Relaxed structures: La2GaAlO6

Hydrostatic pressure was applied to La2GaAlO6. The atoms and the lattice relaxed at each pressure.

La2GaAlO6 (P4/mmm), at 2.5 GPa, relaxed in PBEsol (Quantum ESPRESSO):
{"group": "P4/mmm", "cell": {"a": 3.806, "c": 7.613}, "sites": [["Al", "1a", 0, 0, 0], ["Ga", "1b", 0, 0, 0.5], ["La", "2h", 0.5, 0.5, 0.2474], ["O", "2e", 0, 0.5, 0.5], ["O", "2f", 0, 0.5, 0], ["O", "2g", 0, 0, 0.2432]]}

La2GaAlO6 (P4/mmm), at 5 GPa, relaxed in PBEsol (Quantum ESPRESSO):
{"group": "P4/mmm", "cell": {"a": 3.792, "c": 7.584}, "sites": [["Al", "1a", 0, 0, 0], ["Ga", "1b", 0, 0, 0.5], ["La", "2h", 0.5, 0.5, 0.2474], ["O", "2e", 0, 0.5, 0.5], ["O", "2f", 0, 0.5, 0], ["O", "2g", 0, 0, 0.2432]]}

La2GaAlO6 (P4/mmm), at 7.5 GPa, relaxed in PBEsol (Quantum ESPRESSO):
{"group": "P4/mmm", "cell": {"a": 3.778, "c": 7.556}, "sites": [["Al", "1a", 0, 0, 0], ["Ga", "1b", 0, 0, 0.5], ["La", "2h", 0.5, 0.5, 0.2475], ["O", "2e", 0, 0.5, 0.5], ["O", "2f", 0, 0.5, 0], ["O", "2g", 0, 0, 0.2432]]}
